Relaxed structures: GeSiN2

Biaxial strain was applied to GeSiN2 in the (0001) plane. Positive strain is tensile. Indices refer to the conventional cell of the ordered crystal (R3m). The atoms and the rest of the lattice relaxed, so that the only stress is the imposed one.

GeSiN2 (R3m), -2% biaxial strain in the (0001) plane, relaxed in PBE+D3(BJ) (VASP):
{"group": "R3m", "cell": {"a": 2.886, "c": 21.013}, "sites": [["Ge", "3a", 0, 0, 0.4823], ["N", "3a", 0, 0, 0.0972], ["N", "3a", 0, 0, 0.6563], ["Si", "3a", 0, 0, 0.0141]]}

GeSiN2 (R3m), -1% biaxial strain in the (0001) plane, relaxed in PBE+D3(BJ) (VASP):
{"group": "R3m", "cell": {"a": 2.915, "c": 21.014}, "sites": [["Ge", "3a", 0, 0, 0.4819], ["N", "3a", 0, 0, 0.0972], ["N", "3a", 0, 0, 0.6569], ["Si", "3a", 0, 0, 0.014]]}

GeSiN2 (R3m), +1% biaxial strain in the (0001) plane, relaxed in PBE+D3(BJ) (VASP):
{"group": "R3m", "cell": {"a": 2.974, "c": 21.011}, "sites": [["Ge", "3a", 0, 0, 0.5188], ["N", "3a", 0, 0, 0.3422], ["N", "3a", 0, 0, 0.9028], ["Si", "3a", 0, 0, 0.9862]]}

GeSiN2 (R3m), +2% biaxial strain in the (0001) plane, relaxed in PBE+D3(BJ) (VASP):
{"group": "R3m", "cell": {"a": 3.004, "c": 21.014}, "sites": [["Ge", "3a", 0, 0, 0.4808], ["N", "3a", 0, 0, 0.0971], ["N", "3a", 0, 0, 0.6583], ["Si", "3a", 0, 0, 0.0137]]}

GeSiN2 (R3m), +2% biaxial strain in the (0001) plane, other dimensions held, relaxed in PBE+D3(BJ) (VASP):
{"group": "R3m", "cell": {"a": 3.004, "c": 21.02}, "sites": [["Ge", "3a", 0, 0, 0.4808], ["N", "3a", 0, 0, 0.0971], ["N", "3a", 0, 0, 0.6583], ["Si", "3a", 0, 0, 0.0137]]}
